Relaxed structures: Nb2FeB2

In Nb2FeB2, a fraction x of the Fe atoms was replaced by Cr. Every composition used one cell of 10 atoms with 2 of these sites, and the atoms and the lattice relaxed.

Nb2FeB2 (P4/mbm), spin-polarized, relaxed in LDA (our DFT code) (doubtful: the run may have ended in a false, metastable or unconverged electronic or spin state):
{"group": "P4/mbm", "cell": {"a": 5.77, "c": 3.256}, "sites": [["B", "4h", 0.1101, 0.3899, 0.5], ["Fe", "2b", 0, 0, 0.5], ["Nb", "4g", 0.1811, 0.6811, 0]]}

Nb2FeB2 (P4/mbm), spin-polarized, relaxed in OFR2 (VASP):
{"group": "P4/mbm", "cell": {"a": 5.876, "c": 3.248}, "sites": [["B", "4h", 0.109, 0.391, 0.5], ["Fe", "2b", 0, 0, 0.5], ["Nb", "4g", 0.1815, 0.6815, 0]]}

Nb4CrFeB4 (P4/m), spin-polarized, relaxed in LDA (our DFT code):
{"group": "P4/m", "cell": {"a": 5.817, "c": 3.227}, "sites": [["B", "4k", 0.1085, 0.3885, 0.5], ["Cr", "1b", 0, 0, 0.5], ["Fe", "1d", 0.5, 0.5, 0.5], ["Nb", "4j", 0.1816, 0.6805, 0]]}

Nb4CrFeB4 (P4/m), spin-polarized, relaxed in OFR2 (VASP):
{"group": "P4/m", "cell": {"a": 5.893, "c": 3.241}, "sites": [["B", "4k", 0.1077, 0.388, 0.5], ["Cr", "1b", 0, 0, 0.5], ["Fe", "1d", 0.5, 0.5, 0.5], ["Nb", "4j", 0.1817, 0.6807, 0]]}

Nb4CrFeB4 (P4/m), spin-polarized, relaxed in r2SCAN (our DFT code):
{"group": "P4/m", "cell": {"a": 5.929, "c": 3.25}, "sites": [["B", "4k", 0.1058, 0.3889, 0.5], ["Cr", "1b", 0, 0, 0.5], ["Fe", "1d", 0.5, 0.5, 0.5], ["Nb", "4j", 0.1815, 0.6811, 0]]}

Nb2CrB2 (P4/mbm), relaxed in PBEsol (VASP):
{"group": "P4/mbm", "cell": {"a": 5.894, "c": 3.222}, "sites": [["B", "4h", 0.111, 0.389, 0.5], ["Cr", "2b", 0, 0, 0.5], ["Nb", "4g", 0.1808, 0.6808, 0]]}

Nb2CrB2 (P4/mbm), relaxed in LDA (our DFT code):
{"group": "P4/mbm", "cell": {"a": 5.856, "c": 3.204}, "sites": [["B", "4h", 0.1105, 0.3895, 0.5], ["Cr", "2b", 0, 0, 0.5], ["Nb", "4g", 0.1812, 0.6812, 0]]}

Nb2CrB2 (P4/mbm), relaxed in OFR2 (VASP):
{"group": "P4/mbm", "cell": {"a": 5.913, "c": 3.226}, "sites": [["B", "4h", 0.111, 0.389, 0.5], ["Cr", "2b", 0, 0, 0.5], ["Nb", "4g", 0.181, 0.681, 0]]}

Nb2CrB2 (P4/mbm), relaxed in r2SCAN (our DFT code):
{"group": "P4/mbm", "cell": {"a": 5.937, "c": 3.238}, "sites": [["B", "4h", 0.1099, 0.3901, 0.5], ["Cr", "2b", 0, 0, 0.5], ["Nb", "4g", 0.1812, 0.6812, 0]]}
